Relaxed structures: BaRu2As2

The outermost plane of As on both faces of a (101) film of BaRu2As2 was replaced by P, Sb or Bi. The film has 10 atoms in its cell. They relaxed, at the in-plane lattice that an earlier step gave it.

A (101) film of BaRu2As2, about 8 Å thick (on the ordered crystal's own axes), relaxed in PBEsol (VASP):
10
Lattice="4.1457 0 0 -2.0728 6.3725 0 0 0 19.6813" pbc="T T F"
As 2.073 1.287 6.512
Ru 0 2.281 7.08
Ba 2.073 5.132 7.663
Ru 2.073 1.564 8.903
As 0 2.742 9.403
As 0 5.958 10.279
Ru 0 0.764 10.779
Ba 2.073 3.568 12.018
Ru 2.073 0.047 12.601
As 0 1.041 13.169

A (101) film of BaRu2As2, about 8 Å thick (on the ordered crystal's own axes), with P for the outermost As, relaxed in PBEsol (VASP):
10
Lattice="4.1457 0 0 -2.0728 6.3725 0 0 0 19.6572" pbc="T T F"
P 2.073 1.424 6.695
Ru 0 2.24 7.114
Ba 2.073 5.139 7.618
Ru 2.073 1.594 8.939
As 0 2.787 9.451
As 0 5.914 10.206
Ru 0 0.734 10.718
Ba 2.073 3.561 12.039
Ru 2.073 0.089 12.543
P 0 0.904 12.962

A (101) film of BaRu2As2, about 8 Å thick (on the ordered crystal's own axes), with Sb for the outermost As, relaxed in PBEsol (VASP):
10
Lattice="4.1457 0 0 -2.0728 6.3725 0 0 0 19.6572" pbc="T T F"
Sb 2.073 1.228 6.215
Ru 0 2.421 7.069
Ba 2.073 5.097 7.686
Ru 2.073 1.56 8.846
As 0 2.703 9.389
As 0 5.997 10.268
Ru 0 0.768 10.811
Ba 2.073 3.604 11.971
Ru 0 6.279 12.588
Sb 0 1.1 13.442

A (101) film of BaRu2As2, about 8 Å thick (on the ordered crystal's own axes), with Bi for the outermost As, relaxed in PBEsol (VASP):
10
Lattice="4.1457 0 0 -2.0728 6.3725 0 0 0 19.6572" pbc="T T F"
Bi 2.073 1.257 6.024
Ru 0 2.408 7.187
Ba 2.073 5.1 7.631
Ru 2.073 1.586 8.805
As 0 2.717 9.499
As 0 5.984 10.158
Ru 0 0.742 10.852
Ba 2.073 3.601 12.026
Ru 0 6.292 12.47
Bi 0 1.072 13.633
